Relaxed structures: GaAlN2

A uniaxial stress strained GaAlN2 along [001]. Positive strain is tensile. The atoms and the rest of the lattice relaxed, so that the only stress is the imposed one.

GaAlN2 (P-4m2), -3% uniaxial strain along [001], relaxed in PBE (VASP):
{"group": "P-4m2", "cell": {"a": 3.202, "c": 4.329}, "sites": [["Al", "1c", 0.5, 0.5, 0.5], ["Ga", "1a", 0, 0, 0], ["N", "2g", 0, 0.5, 0.2626]]}

GaAlN2 (P-4m2), -1.5% uniaxial strain along [001], relaxed in PBE (VASP):
{"group": "P-4m2", "cell": {"a": 3.185, "c": 4.395}, "sites": [["Al", "1c", 0.5, 0.5, 0.5], ["Ga", "1a", 0, 0, 0], ["N", "2g", 0, 0.5, 0.2623]]}

GaAlN2 (P-4m2), +1.5% uniaxial strain along [001], relaxed in PBE (VASP):
{"group": "P-4m2", "cell": {"a": 3.152, "c": 4.529}, "sites": [["Al", "1c", 0.5, 0.5, 0.5], ["Ga", "1a", 0, 0, 0], ["N", "2g", 0, 0.5, 0.2617]]}

GaAlN2 (P-4m2), +3% uniaxial strain along [001], relaxed in PBE (VASP):
{"group": "P-4m2", "cell": {"a": 3.137, "c": 4.596}, "sites": [["Al", "1c", 0.5, 0.5, 0.5], ["Ga", "1a", 0, 0, 0], ["N", "2g", 0, 0.5, 0.2614]]}

GaAlN2 (P-4m2), +3% uniaxial strain along [001], other dimensions held, relaxed in PBE (VASP):
{"group": "P-4m2", "cell": {"a": 3.168, "c": 4.596}, "sites": [["Al", "1c", 0.5, 0.5, 0.5], ["Ga", "1a", 0, 0, 0], ["N", "2g", 0, 0.5, 0.2616]]}
